Relaxed structures: MgLa2SiO6

In MgLa2SiO6, one Si atom in 4 was replaced by Ga or Sb. All runs used one cell of 40 atoms, in which the atoms and the lattice relaxed.

MgLa2SiO6 (R-3), relaxed in r2SCAN+rVV10:
{"group": "R-3", "cell": {"a": 5.382, "c": 13.108}, "sites": [["La", "6c", 0, 0, 0.2502], ["Mg", "3a", 0, 0, 0], ["O", "18f", 0.0214, 0.5452, 0.2453], ["Si", "3b", 0, 0, 0.5]]}

Ga substituting for Si in MgLa2SiO6 (R-3), 1 in 4, spin-polarized, relaxed in r2SCAN:
{"group": "R-3", "cell": {"a": 10.911, "c": 13.201}, "sites": [["Ga", "3b", 0, 0, 0.5], ["La", "6c", 0, 0, 0.254], ["La", "18f", 0.0027, 0.5003, 0.7506], ["Mg", "3a", 0, 0, 0], ["Mg", "9e", 0, 0.5, 0], ["O", "18f", 0.0085, 0.7307, 0.7603], ["O", "18f", 0.0173, 0.2352, 0.7512], ["O", "18f", 0.0507, 0.1652, 0.4159], ["O", "18f", 0.0722, 0.8938, 0.9122], ["Si", "9d", 0, 0.5, 0.5]]}

Ga substituting for Si in MgLa2SiO6 (R-3), 1 in 4, spin-polarized, relaxed in PBEsol:
{"group": "R-3", "cell": {"a": 10.881, "c": 13.123}, "sites": [["Ga", "3b", 0, 0, 0.5], ["La", "6c", 0, 0, 0.2547], ["La", "18f", 0.0029, 0.5006, 0.7505], ["Mg", "3a", 0, 0, 0], ["Mg", "9e", 0, 0.5, 0], ["O", "18f", 0.0079, 0.7284, 0.7604], ["O", "18f", 0.0174, 0.2332, 0.7506], ["O", "18f", 0.0484, 0.1651, 0.4156], ["O", "18f", 0.0706, 0.8922, 0.9125], ["Si", "9d", 0, 0.5, 0.5]]}

Ga substituting for Si in MgLa2SiO6 (R-3), 1 in 4, spin-polarized, relaxed in r2SCAN+rVV10:
{"group": "R-3", "cell": {"a": 10.874, "c": 13.16}, "sites": [["Ga", "3b", 0, 0, 0.5], ["La", "6c", 0, 0, 0.2537], ["La", "18f", 0.0025, 0.5003, 0.7506], ["Mg", "3a", 0, 0, 0], ["Mg", "9e", 0, 0.5, 0], ["O", "18f", 0.0083, 0.7317, 0.76], ["O", "18f", 0.0169, 0.2361, 0.7512], ["O", "18f", 0.0518, 0.1654, 0.416], ["O", "18f", 0.0729, 0.8948, 0.9122], ["Si", "9d", 0, 0.5, 0.5]]}

Sb substituting for Si in MgLa2SiO6 (R-3), 1 in 4, relaxed in r2SCAN:
{"group": "R-3", "cell": {"a": 10.936, "c": 13.317}, "sites": [["La", "6c", 0, 0, 0.2452], ["La", "18f", 0.012, 0.5076, 0.7486], ["Mg", "3a", 0, 0, 0], ["Mg", "9e", 0, 0.5, 0], ["O", "18f", 0.0067, 0.735, 0.7618], ["O", "18f", 0.0177, 0.24, 0.7506], ["O", "18f", 0.0514, 0.1643, 0.4161], ["O", "18f", 0.0791, 0.9026, 0.9126], ["Sb", "3b", 0, 0, 0.5], ["Si", "9d", 0, 0.5, 0.5]]}

Sb substituting for Si in MgLa2SiO6 (R-3), 1 in 4, relaxed in PBEsol:
{"group": "R-3", "cell": {"a": 10.906, "c": 13.249}, "sites": [["La", "6c", 0, 0, 0.2457], ["La", "18f", 0.0131, 0.5087, 0.7488], ["Mg", "3a", 0, 0, 0], ["Mg", "9e", 0, 0.5, 0], ["O", "18f", 0.0054, 0.7321, 0.7627], ["O", "18f", 0.0184, 0.2379, 0.7494], ["O", "18f", 0.0468, 0.1643, 0.4155], ["O", "18f", 0.0784, 0.902, 0.913], ["Sb", "3b", 0, 0, 0.5], ["Si", "9d", 0, 0.5, 0.5]]}

Sb substituting for Si in MgLa2SiO6 (R-3), 1 in 4, relaxed in r2SCAN+rVV10:
{"group": "R-3", "cell": {"a": 10.902, "c": 13.276}, "sites": [["La", "6c", 0, 0, 0.2453], ["La", "18f", 0.0118, 0.5073, 0.7486], ["Mg", "3a", 0, 0, 0], ["Mg", "9e", 0, 0.5, 0], ["O", "18f", 0.0068, 0.7359, 0.7614], ["O", "18f", 0.0173, 0.2407, 0.7506], ["O", "18f", 0.0526, 0.1647, 0.4161], ["O", "18f", 0.0794, 0.9032, 0.9126], ["Sb", "3b", 0, 0, 0.5], ["Si", "9d", 0, 0.5, 0.5]]}
